Relaxed structures: Hf3N4

Biaxial strain was applied to Hf3N4 in the (001) plane. Positive strain is tensile. The atoms and the rest of the lattice relaxed, so that the only stress is the imposed one.

Hf3N4 (C2/m), relaxed in vdW-DF2 (VASP):
{"group": "C2/m", "cell": {"a": 10.78, "b": 3.261, "c": 5.732, "beta": 105.49}, "sites": [["Hf", "2a", 0, 0, 0], ["Hf", "4i", 0.2261, 0, 0.7244], ["N", "4i", 0.1198, 0.5, 0.8895], ["N", "4i", 0.1553, 0, 0.3397]]}

Hf3N4 (C2/m), -0.75% biaxial strain in the (001) plane, relaxed in r2SCAN (our DFT code):
{"group": "C2/m", "cell": {"a": 10.5, "b": 3.177, "c": 5.653, "beta": 105.36}, "sites": [["Hf", "2a", 0, 0, 0], ["Hf", "4i", 0.2266, 0, 0.7253], ["N", "4i", 0.1204, 0.5, 0.8906], ["N", "4i", 0.1537, 0, 0.3409]]}

Hf3N4 (C2/m), -0.75% biaxial strain in the (001) plane, relaxed in PBEsol (our DFT code):
{"group": "C2/m", "cell": {"a": 10.44, "b": 3.16, "c": 5.631, "beta": 105.29}, "sites": [["Hf", "2a", 0, 0, 0], ["Hf", "4i", 0.227, 0, 0.7261], ["N", "4i", 0.1206, 0.5, 0.8903], ["N", "4i", 0.1527, 0, 0.3415]]}

Hf3N4 (C2/m), -0.75% biaxial strain in the (001) plane, relaxed in vdW-DF2 (VASP):
{"group": "C2/m", "cell": {"a": 10.699, "b": 3.236, "c": 5.754, "beta": 105.37}, "sites": [["Hf", "2a", 0, 0, 0], ["Hf", "4i", 0.2255, 0, 0.7234], ["N", "4i", 0.1201, 0.5, 0.8898], ["N", "4i", 0.1543, 0, 0.3404]]}

Hf3N4 (C2/m), -0.75% biaxial strain in the (001) plane, relaxed in LDA (SIESTA):
{"group": "C2/m", "cell": {"a": 10.334, "b": 3.133, "c": 5.594, "beta": 105.33}, "sites": [["Hf", "2a", 0, 0, 0], ["Hf", "4i", 0.2263, 0, 0.7255], ["N", "4i", 0.1207, 0.5, 0.8907], ["N", "4i", 0.1526, 0, 0.3414]]}

Hf3N4 (C2/m), -1.5% biaxial strain in the (001) plane, relaxed in r2SCAN (our DFT code):
{"group": "C2/m", "cell": {"a": 10.42, "b": 3.153, "c": 5.676, "beta": 105.26}, "sites": [["Hf", "2a", 0, 0, 0], ["Hf", "4i", 0.226, 0, 0.7242], ["N", "4i", 0.1208, 0.5, 0.8911], ["N", "4i", 0.1526, 0, 0.3416]]}

Hf3N4 (C2/m), -1.5% biaxial strain in the (001) plane, relaxed in PBEsol (our DFT code):
{"group": "C2/m", "cell": {"a": 10.361, "b": 3.136, "c": 5.655, "beta": 105.21}, "sites": [["Hf", "2a", 0, 0, 0], ["Hf", "4i", 0.2263, 0, 0.725], ["N", "4i", 0.121, 0.5, 0.8908], ["N", "4i", 0.1516, 0, 0.3423]]}

Hf3N4 (C2/m), -1.5% biaxial strain in the (001) plane, relaxed in vdW-DF2 (VASP):
{"group": "C2/m", "cell": {"a": 10.619, "b": 3.212, "c": 5.778, "beta": 105.25}, "sites": [["Hf", "2a", 0, 0, 0], ["Hf", "4i", 0.2248, 0, 0.7223], ["N", "4i", 0.1204, 0.5, 0.89], ["N", "4i", 0.1533, 0, 0.3411]]}

Hf3N4 (C2/m), -1.5% biaxial strain in the (001) plane, relaxed in LDA (SIESTA):
{"group": "C2/m", "cell": {"a": 10.256, "b": 3.11, "c": 5.619, "beta": 105.26}, "sites": [["Hf", "2a", 0, 0, 0], ["Hf", "4i", 0.2257, 0, 0.7244], ["N", "4i", 0.1212, 0.5, 0.8913], ["N", "4i", 0.1514, 0, 0.3421]]}

Hf3N4 (C2/m), -2.25% biaxial strain in the (001) plane, relaxed in r2SCAN (our DFT code):
{"group": "C2/m", "cell": {"a": 10.341, "b": 3.129, "c": 5.7, "beta": 105.17}, "sites": [["Hf", "2a", 0, 0, 0], ["Hf", "4i", 0.2252, 0, 0.7231], ["N", "4i", 0.1212, 0.5, 0.8915], ["N", "4i", 0.1516, 0, 0.3423]]}

Hf3N4 (C2/m), -2.25% biaxial strain in the (001) plane, relaxed in PBEsol (our DFT code):
{"group": "C2/m", "cell": {"a": 10.282, "b": 3.113, "c": 5.681, "beta": 105.15}, "sites": [["Hf", "2a", 0, 0, 0], ["Hf", "4i", 0.2256, 0, 0.7239], ["N", "4i", 0.1214, 0.5, 0.8913], ["N", "4i", 0.1506, 0, 0.343]]}

Hf3N4 (C2/m), -2.25% biaxial strain in the (001) plane, relaxed in vdW-DF2 (VASP):
{"group": "C2/m", "cell": {"a": 10.538, "b": 3.187, "c": 5.802, "beta": 105.15}, "sites": [["Hf", "2a", 0, 0, 0], ["Hf", "4i", 0.224, 0, 0.7212], ["N", "4i", 0.1207, 0.5, 0.8904], ["N", "4i", 0.1523, 0, 0.3417]]}

Hf3N4 (C2/m), -2.25% biaxial strain in the (001) plane, relaxed in LDA (SIESTA):
{"group": "C2/m", "cell": {"a": 10.178, "b": 3.086, "c": 5.646, "beta": 105.2}, "sites": [["Hf", "2a", 0, 0, 0], ["Hf", "4i", 0.225, 0, 0.7232], ["N", "4i", 0.1216, 0.5, 0.8918], ["N", "4i", 0.1503, 0, 0.3429]]}

Hf3N4 (C2/m), -2.25% biaxial strain in the (001) plane, other dimensions held, relaxed in r2SCAN (our DFT code):
{"group": "C2/m", "cell": {"a": 10.341, "b": 3.129, "c": 5.622, "beta": 105.15}, "sites": [["Hf", "2a", 0, 0, 0], ["Hf", "4i", 0.2256, 0, 0.7243], ["N", "4i", 0.1207, 0.5, 0.8897], ["N", "4i", 0.1514, 0, 0.3424]]}

Hf3N4 (C2/m), -2.25% biaxial strain in the (001) plane, other dimensions held, relaxed in PBEsol (our DFT code):
{"group": "C2/m", "cell": {"a": 10.282, "b": 3.113, "c": 5.6, "beta": 105.05}, "sites": [["Hf", "2a", 0, 0, 0], ["Hf", "4i", 0.2261, 0, 0.7253], ["N", "4i", 0.1209, 0.5, 0.8895], ["N", "4i", 0.1503, 0, 0.3432]]}

Hf3N4 (C2/m), -2.25% biaxial strain in the (001) plane, other dimensions held, relaxed in vdW-DF2 (VASP):
{"group": "C2/m", "cell": {"a": 10.538, "b": 3.187, "c": 5.723, "beta": 105.16}, "sites": [["Hf", "2a", 0, 0, 0], ["Hf", "4i", 0.2243, 0, 0.7224], ["N", "4i", 0.1203, 0.5, 0.8888], ["N", "4i", 0.1521, 0, 0.3417]]}

Hf3N4 (C2/m), -2.25% biaxial strain in the (001) plane, other dimensions held, relaxed in LDA (SIESTA):
{"group": "C2/m", "cell": {"a": 10.178, "b": 3.086, "c": 5.562, "beta": 105.08}, "sites": [["Hf", "2a", 0, 0, 0], ["Hf", "4i", 0.2256, 0, 0.7247], ["N", "4i", 0.1211, 0.5, 0.89], ["N", "4i", 0.1501, 0, 0.3431]]}
